Relaxed structures: La3LuO6

Hydrostatic pressure was applied to La3LuO6. The atoms and the lattice relaxed at each pressure.

La3LuO6 (P3m1), relaxed in r2SCAN+SOC (our DFT code):
{"group": "P3m1", "cell": {"a": 3.853, "c": 12.052}, "sites": [["La", "1b", "1/3", "2/3", 0.1282], ["La", "1c", "2/3", "1/3", 0.3934], ["La", "1c", "2/3", "1/3", 0.8709], ["Lu", "1b", "1/3", "2/3", 0.6288], ["O", "1a", 0, 0, 0.5099], ["O", "1a", 0, 0, 0.99], ["O", "1b", "1/3", "2/3", 0.3295], ["O", "1b", "1/3", "2/3", 0.8071], ["O", "1c", "2/3", "1/3", 0.1794], ["O", "1c", "2/3", "1/3", 0.6628]]}

La3LuO6 (P3m1), at 5 GPa, relaxed in HSE06 (our DFT code):
{"group": "P3m1", "cell": {"a": 3.816, "c": 11.805}, "sites": [["La", "1b", "1/3", "2/3", 0.1268], ["La", "1c", "2/3", "1/3", 0.3923], ["La", "1c", "2/3", "1/3", 0.8715], ["Lu", "1b", "1/3", "2/3", 0.6271], ["O", "1a", 0, 0, 0.5097], ["O", "1a", 0, 0, 0.9916], ["O", "1b", "1/3", "2/3", 0.3295], ["O", "1b", "1/3", "2/3", 0.8089], ["O", "1c", "2/3", "1/3", 0.1795], ["O", "1c", "2/3", "1/3", 0.6632]]}

La3LuO6 (P3m1), at 5 GPa, relaxed in PBEsol (VASP):
{"group": "P3m1", "cell": {"a": 3.804, "c": 11.613}, "sites": [["La", "1b", "1/3", "2/3", 0.126], ["La", "1c", "2/3", "1/3", 0.3935], ["La", "1c", "2/3", "1/3", 0.8726], ["Lu", "1b", "1/3", "2/3", 0.6261], ["O", "1a", 0, 0, 0.5097], ["O", "1a", 0, 0, 0.9915], ["O", "1b", "1/3", "2/3", 0.3297], ["O", "1b", "1/3", "2/3", 0.8096], ["O", "1c", "2/3", "1/3", 0.1795], ["O", "1c", "2/3", "1/3", 0.6619]]}

La3LuO6 (P3m1), at 5 GPa, relaxed in r2SCAN (our DFT code):
{"group": "P3m1", "cell": {"a": 3.827, "c": 11.776}, "sites": [["La", "1b", "1/3", "2/3", 0.1265], ["La", "1c", "2/3", "1/3", 0.394], ["La", "1c", "2/3", "1/3", 0.8717], ["Lu", "1b", "1/3", "2/3", 0.6269], ["O", "1a", 0, 0, 0.5108], ["O", "1a", 0, 0, 0.991], ["O", "1b", "1/3", "2/3", 0.33], ["O", "1b", "1/3", "2/3", 0.808], ["O", "1c", "2/3", "1/3", 0.1794], ["O", "1c", "2/3", "1/3", 0.6617]]}

La3LuO6 (P3m1), at 5 GPa, relaxed in LDA (our DFT code):
{"group": "P3m1", "cell": {"a": 3.782, "c": 11.459}, "sites": [["La", "1b", "1/3", "2/3", 0.1257], ["La", "1c", "2/3", "1/3", 0.3949], ["La", "1c", "2/3", "1/3", 0.8725], ["Lu", "1b", "1/3", "2/3", 0.6256], ["O", "1a", 0, 0, 0.5107], ["O", "1a", 0, 0, 0.9911], ["O", "1b", "1/3", "2/3", 0.3303], ["O", "1b", "1/3", "2/3", 0.8087], ["O", "1c", "2/3", "1/3", 0.1798], ["O", "1c", "2/3", "1/3", 0.6606]]}

La3LuO6 (P3m1), at 5 GPa, relaxed in r2SCAN+SOC (our DFT code):
{"group": "P3m1", "cell": {"a": 3.826, "c": 11.775}, "sites": [["La", "1b", "1/3", "2/3", 0.1266], ["La", "1c", "2/3", "1/3", 0.3941], ["La", "1c", "2/3", "1/3", 0.8716], ["Lu", "1b", "1/3", "2/3", 0.6269], ["O", "1a", 0, 0, 0.5109], ["O", "1a", 0, 0, 0.9909], ["O", "1b", "1/3", "2/3", 0.3301], ["O", "1b", "1/3", "2/3", 0.8079], ["O", "1c", "2/3", "1/3", 0.1794], ["O", "1c", "2/3", "1/3", 0.6617]]}

La3LuO6 (P3m1), at 10 GPa, relaxed in HSE06 (our DFT code):
{"group": "P3m1", "cell": {"a": 3.794, "c": 11.557}, "sites": [["La", "1b", "1/3", "2/3", 0.1254], ["La", "1c", "2/3", "1/3", 0.3932], ["La", "1c", "2/3", "1/3", 0.8723], ["Lu", "1b", "1/3", "2/3", 0.6255], ["O", "1a", 0, 0, 0.5103], ["O", "1a", 0, 0, 0.9921], ["O", "1b", "1/3", "2/3", 0.3302], ["O", "1b", "1/3", "2/3", 0.8097], ["O", "1c", "2/3", "1/3", 0.1792], ["O", "1c", "2/3", "1/3", 0.662]]}

La3LuO6 (P3m1), at 10 GPa, relaxed in PBEsol (VASP):
{"group": "P3m1", "cell": {"a": 3.784, "c": 11.365}, "sites": [["La", "1b", "1/3", "2/3", 0.1244], ["La", "1c", "2/3", "1/3", 0.3943], ["La", "1c", "2/3", "1/3", 0.8736], ["Lu", "1b", "1/3", "2/3", 0.6247], ["O", "1a", 0, 0, 0.5104], ["O", "1a", 0, 0, 0.992], ["O", "1b", "1/3", "2/3", 0.3304], ["O", "1b", "1/3", "2/3", 0.8106], ["O", "1c", "2/3", "1/3", 0.1789], ["O", "1c", "2/3", "1/3", 0.6608]]}

La3LuO6 (P3m1), at 10 GPa, relaxed in r2SCAN (our DFT code):
{"group": "P3m1", "cell": {"a": 3.805, "c": 11.528}, "sites": [["La", "1b", "1/3", "2/3", 0.1251], ["La", "1c", "2/3", "1/3", 0.3948], ["La", "1c", "2/3", "1/3", 0.8725], ["Lu", "1b", "1/3", "2/3", 0.6253], ["O", "1a", 0, 0, 0.5115], ["O", "1a", 0, 0, 0.9915], ["O", "1b", "1/3", "2/3", 0.3307], ["O", "1b", "1/3", "2/3", 0.8089], ["O", "1c", "2/3", "1/3", 0.179], ["O", "1c", "2/3", "1/3", 0.6607]]}

La3LuO6 (P3m1), at 10 GPa, relaxed in LDA (our DFT code):
{"group": "P3m1", "cell": {"a": 3.763, "c": 11.222}, "sites": [["La", "1b", "1/3", "2/3", 0.1241], ["La", "1c", "2/3", "1/3", 0.3957], ["La", "1c", "2/3", "1/3", 0.8736], ["Lu", "1b", "1/3", "2/3", 0.6243], ["O", "1a", 0, 0, 0.5114], ["O", "1a", 0, 0, 0.9916], ["O", "1b", "1/3", "2/3", 0.331], ["O", "1b", "1/3", "2/3", 0.8099], ["O", "1c", "2/3", "1/3", 0.179], ["O", "1c", "2/3", "1/3", 0.6596]]}

La3LuO6 (P3m1), at 10 GPa, relaxed in r2SCAN+SOC (our DFT code):
{"group": "P3m1", "cell": {"a": 3.804, "c": 11.527}, "sites": [["La", "1b", "1/3", "2/3", 0.1251], ["La", "1c", "2/3", "1/3", 0.3949], ["La", "1c", "2/3", "1/3", 0.8725], ["Lu", "1b", "1/3", "2/3", 0.6254], ["O", "1a", 0, 0, 0.5116], ["O", "1a", 0, 0, 0.9914], ["O", "1b", "1/3", "2/3", 0.3307], ["O", "1b", "1/3", "2/3", 0.8088], ["O", "1c", "2/3", "1/3", 0.179], ["O", "1c", "2/3", "1/3", 0.6606]]}

La3LuO6 (P3m1), at 15 GPa, relaxed in HSE06 (our DFT code):
{"group": "P3m1", "cell": {"a": 3.776, "c": 11.329}, "sites": [["La", "1b", "1/3", "2/3", 0.124], ["La", "1c", "2/3", "1/3", 0.3941], ["La", "1c", "2/3", "1/3", 0.8733], ["Lu", "1b", "1/3", "2/3", 0.6241], ["O", "1a", 0, 0, 0.5109], ["O", "1a", 0, 0, 0.9925], ["O", "1b", "1/3", "2/3", 0.3309], ["O", "1b", "1/3", "2/3", 0.8106], ["O", "1c", "2/3", "1/3", 0.1787], ["O", "1c", "2/3", "1/3", 0.661]]}

La3LuO6 (P3m1), at 15 GPa, relaxed in PBEsol (VASP):
{"group": "P3m1", "cell": {"a": 3.767, "c": 11.137}, "sites": [["La", "1b", "1/3", "2/3", 0.1228], ["La", "1c", "2/3", "1/3", 0.3951], ["La", "1c", "2/3", "1/3", 0.8747], ["Lu", "1b", "1/3", "2/3", 0.6234], ["O", "1a", 0, 0, 0.5109], ["O", "1a", 0, 0, 0.9924], ["O", "1b", "1/3", "2/3", 0.331], ["O", "1b", "1/3", "2/3", 0.8118], ["O", "1c", "2/3", "1/3", 0.178], ["O", "1c", "2/3", "1/3", 0.6599]]}

La3LuO6 (P3m1), at 15 GPa, relaxed in r2SCAN (our DFT code):
{"group": "P3m1", "cell": {"a": 3.787, "c": 11.301}, "sites": [["La", "1b", "1/3", "2/3", 0.1236], ["La", "1c", "2/3", "1/3", 0.3955], ["La", "1c", "2/3", "1/3", 0.8735], ["Lu", "1b", "1/3", "2/3", 0.6241], ["O", "1a", 0, 0, 0.5121], ["O", "1a", 0, 0, 0.9919], ["O", "1b", "1/3", "2/3", 0.3313], ["O", "1b", "1/3", "2/3", 0.8099], ["O", "1c", "2/3", "1/3", 0.1783], ["O", "1c", "2/3", "1/3", 0.6598]]}

La3LuO6 (P3m1), at 15 GPa, relaxed in LDA (our DFT code):
{"group": "P3m1", "cell": {"a": 3.748, "c": 11.006}, "sites": [["La", "1b", "1/3", "2/3", 0.1224], ["La", "1c", "2/3", "1/3", 0.3964], ["La", "1c", "2/3", "1/3", 0.8747], ["Lu", "1b", "1/3", "2/3", 0.6231], ["O", "1a", 0, 0, 0.512], ["O", "1a", 0, 0, 0.9919], ["O", "1b", "1/3", "2/3", 0.3316], ["O", "1b", "1/3", "2/3", 0.8111], ["O", "1c", "2/3", "1/3", 0.1779], ["O", "1c", "2/3", "1/3", 0.6589]]}

La3LuO6 (P3m1), at 15 GPa, relaxed in r2SCAN+SOC (our DFT code):
{"group": "P3m1", "cell": {"a": 3.786, "c": 11.301}, "sites": [["La", "1b", "1/3", "2/3", 0.1236], ["La", "1c", "2/3", "1/3", 0.3956], ["La", "1c", "2/3", "1/3", 0.8735], ["Lu", "1b", "1/3", "2/3", 0.6241], ["O", "1a", 0, 0, 0.5122], ["O", "1a", 0, 0, 0.9918], ["O", "1b", "1/3", "2/3", 0.3314], ["O", "1b", "1/3", "2/3", 0.8098], ["O", "1c", "2/3", "1/3", 0.1783], ["O", "1c", "2/3", "1/3", 0.6597]]}

La3LuO6 (P3m1), at 20 GPa, relaxed in HSE06 (our DFT code):
{"group": "P3m1", "cell": {"a": 3.761, "c": 11.119}, "sites": [["La", "1b", "1/3", "2/3", 0.1227], ["La", "1c", "2/3", "1/3", 0.3948], ["La", "1c", "2/3", "1/3", 0.8742], ["Lu", "1b", "1/3", "2/3", 0.623], ["O", "1a", 0, 0, 0.5114], ["O", "1a", 0, 0, 0.9927], ["O", "1b", "1/3", "2/3", 0.3316], ["O", "1b", "1/3", "2/3", 0.8116], ["O", "1c", "2/3", "1/3", 0.1778], ["O", "1c", "2/3", "1/3", 0.6601]]}

La3LuO6 (P3m1), at 20 GPa, relaxed in PBEsol (VASP):
{"group": "P3m1", "cell": {"a": 3.753, "c": 10.929}, "sites": [["La", "1b", "1/3", "2/3", 0.1212], ["La", "1c", "2/3", "1/3", 0.3957], ["La", "1c", "2/3", "1/3", 0.8758], ["Lu", "1b", "1/3", "2/3", 0.6224], ["O", "1a", 0, 0, 0.5114], ["O", "1a", 0, 0, 0.9926], ["O", "1b", "1/3", "2/3", 0.3317], ["O", "1b", "1/3", "2/3", 0.813], ["O", "1c", "2/3", "1/3", 0.1769], ["O", "1c", "2/3", "1/3", 0.6591]]}

La3LuO6 (P3m1), at 20 GPa, relaxed in r2SCAN (our DFT code):
{"group": "P3m1", "cell": {"a": 3.772, "c": 11.094}, "sites": [["La", "1b", "1/3", "2/3", 0.1222], ["La", "1c", "2/3", "1/3", 0.3961], ["La", "1c", "2/3", "1/3", 0.8745], ["Lu", "1b", "1/3", "2/3", 0.623], ["O", "1a", 0, 0, 0.5126], ["O", "1a", 0, 0, 0.9922], ["O", "1b", "1/3", "2/3", 0.332], ["O", "1b", "1/3", "2/3", 0.811], ["O", "1c", "2/3", "1/3", 0.1775], ["O", "1c", "2/3", "1/3", 0.6591]]}

La3LuO6 (P3m1), at 20 GPa, relaxed in LDA (our DFT code):
{"group": "P3m1", "cell": {"a": 3.735, "c": 10.807}, "sites": [["La", "1b", "1/3", "2/3", 0.1208], ["La", "1c", "2/3", "1/3", 0.3969], ["La", "1c", "2/3", "1/3", 0.8759], ["Lu", "1b", "1/3", "2/3", 0.6222], ["O", "1a", 0, 0, 0.5125], ["O", "1a", 0, 0, 0.9922], ["O", "1b", "1/3", "2/3", 0.3322], ["O", "1b", "1/3", "2/3", 0.8124], ["O", "1c", "2/3", "1/3", 0.1767], ["O", "1c", "2/3", "1/3", 0.6583]]}

La3LuO6 (P3m1), at 20 GPa, relaxed in r2SCAN+SOC (our DFT code):
{"group": "P3m1", "cell": {"a": 3.771, "c": 11.094}, "sites": [["La", "1b", "1/3", "2/3", 0.1222], ["La", "1c", "2/3", "1/3", 0.3962], ["La", "1c", "2/3", "1/3", 0.8744], ["Lu", "1b", "1/3", "2/3", 0.623], ["O", "1a", 0, 0, 0.5127], ["O", "1a", 0, 0, 0.9921], ["O", "1b", "1/3", "2/3", 0.332], ["O", "1b", "1/3", "2/3", 0.8109], ["O", "1c", "2/3", "1/3", 0.1775], ["O", "1c", "2/3", "1/3", 0.659]]}
